Relaxed structures: PtPd

In PtPd, one Pt atom in 16 was replaced by Cu, Au or Pb. All runs used one cell of 32 atoms, in which the atoms and the lattice relaxed.

Cu substituting for Pt in PtPd (R-3m), 1 in 16, relaxed in PBE (VASP):
{"group": "R-3m", "cell": {"a": 11.127, "c": 13.701}, "sites": [["Cu", "3a", 0, 0, 0], ["Pd", "3b", 0, 0, 0.5], ["Pd", "9d", 0, 0.5, 0.5], ["Pd", "18g", 0, 0.2508, 0.5], ["Pd", "18h", 0.0824, 0.1648, 0.1645], ["Pt", "9e", 0, 0.5, 0], ["Pt", "18f", 0, 0.2476, 0], ["Pt", "18h", 0.0838, 0.1675, 0.6676]]}

Au substituting for Pt in PtPd (R-3m), 1 in 16, relaxed in PBE (VASP):
{"group": "R-3m", "cell": {"a": 11.163, "c": 13.761}, "sites": [["Au", "3a", 0, 0, 0], ["Pd", "3b", 0, 0, 0.5], ["Pd", "9d", 0, 0.5, 0.5], ["Pd", "18g", 0, 0.2496, 0.5], ["Pd", "18h", 0.0838, 0.1677, 0.1671], ["Pt", "9e", 0, 0.5, 0], ["Pt", "18f", 0, 0.2526, 0], ["Pt", "18h", 0.0832, 0.1664, 0.6669]]}

Pb substituting for Pt in PtPd (R-3m), 1 in 16, relaxed in PBE (VASP):
{"group": "R-3m", "cell": {"a": 11.229, "c": 13.747}, "sites": [["Pb", "3a", 0, 0, 0], ["Pd", "3b", 0, 0, 0.5], ["Pd", "9d", 0, 0.5, 0.5], ["Pd", "18g", 0, 0.2491, 0.5], ["Pd", "18h", 0.0843, 0.1687, 0.1671], ["Pt", "9e", 0, 0.5, 0], ["Pt", "18f", 0, 0.2554, 0], ["Pt", "18h", 0.0829, 0.1658, 0.667]]}
